Crystal record: YCoF6 (P42/mcm)

The starting structure is that of TbCdF6 (P42/m), with Cd replaced by Co, and Tb replaced by Y.

Method
VASP relaxed the atoms and the lattice in PBE+U, with PBE PAW potentials (F, Co, Y_sv), a 520 eV cutoff, Gaussian smearing of 0.05 eV, U = 3.32 eV on Co d and 5×5×3 k-points along the computed cell's own vectors. r2SCAN was run once at that geometry, with no U, from the same starting spins. The spins are collinear and spin–orbit coupling is left out, so no moment has an orbital part. An atom's moment is the part within a sphere round it, so the atoms' moments needn't add up to the cell's. In a test, such moments on V to Ni lay typically 0.2 to 0.4 μB from measured ordered moments. In a test, a search of spin orders like the one below ended with antiparallel spins for three in four known antiferromagnets, and with parallel ones for seven in eight ferromagnets.

Computing times, on virtual CPUs of a shared server
Method | k-points | Work | Runs | Total CPU time
PBE+U (VASP) | 5×5×3 | 1 cell of 16 atoms, relaxed | 15 | 2.1 h
r2SCAN (VASP) | 5×5×3 | 1 cell of 16 atoms, fixed geometry | 1 | 27 min
A total includes any relaxation, mostly from another method's geometry, and further runs for band edges, spin states, other properties or references, whose cells and meshes can differ.

A machine-learned potential finds that the relaxed structure, once disturbed, distorts and gains about 8 meV per atom or more. The PBE+U formation energy is against the pure elements, each relaxed by the same method but with no U on Co. It includes the fitted corrections of Wang et al. (2021) that the Materials Project uses: −0.462 eV for each F and −1.638 eV for each Co. In a test on known compounds, such values lay typically 0.05 eV per atom from measured enthalpies, and over 0.18 in one case of ten. It doesn't show whether the crystal is stable against other compounds.

Structure
The crystal is tetragonal (P42/mcm). Its 16-atom cell in JSON:
{"lattice_angstrom": [[4.8825, 0.0, 0.0], [0.0, 4.8825, 0.0], [0.0, 0.0, 8.2286]], "species": ["F", "F", "F", "F", "F", "F", "F", "F", "F", "F", "F", "F", "Co", "Co", "Y", "Y"], "fractional": [[0.7072, 0.2928, 0.5], [0.7072, 0.7072, 0.0], [0.2928, 0.2928, 0.0], [0.2928, 0.7072, 0.5], [0.2066, 0.2066, 0.3469], [0.7934, 0.2066, 0.8469], [0.2066, 0.7934, 0.8469], [0.7934, 0.7934, 0.3469], [0.7934, 0.7934, 0.6531], [0.2066, 0.7934, 0.1531], [0.7934, 0.2066, 0.1531], [0.2066, 0.2066, 0.6531], [0.0, 0.0, 0.5], [0.0, 0.0, 0.0], [0.5, 0.5, 0.75], [0.5, 0.5, 0.25]]}

Spin moments in μB, in the same order of atoms:
PBE+U: 0.09 0.09 0.09 0.09 0.11 0.11 0.11 0.11 0.11 0.11 0.11 0.11 3.29 3.29 0.05 0.05
r2SCAN: 0.10 0.10 0.10 0.10 0.12 0.12 0.12 0.12 0.12 0.12 0.12 0.12 3.26 3.26 0.04 0.04

Results
Net spin moment of the 16-atom cell: PBE+U gives 8.00 μB, r2SCAN gives 8.00 μB
Formation energy: PBE+U gives −3.277 eV/atom
Volume: PBE+U gives 12.26 Å³ per atom

In PBE+U the state given has parallel spins, and a gap at the computed k-points. Its spins started with sizes of 4 μB on Co. The crystal was first relaxed from a start with parallel spins, and one other pattern of signs was then tried at that geometry. The first state is the one given. The other had antiparallel spins that cancel, and lay within 1 meV per atom of Co of it, above or below. So small a difference leaves the true order open. The same was done from low starting moments on Co, which ended 78 meV per atom higher, with no moment on Co. The relaxation kept the symmetry of the atoms and their starting spins. Any distortions of under 0.02 Å were then averaged out. The crystal started in the space group P42/m and ended in P42/mcm.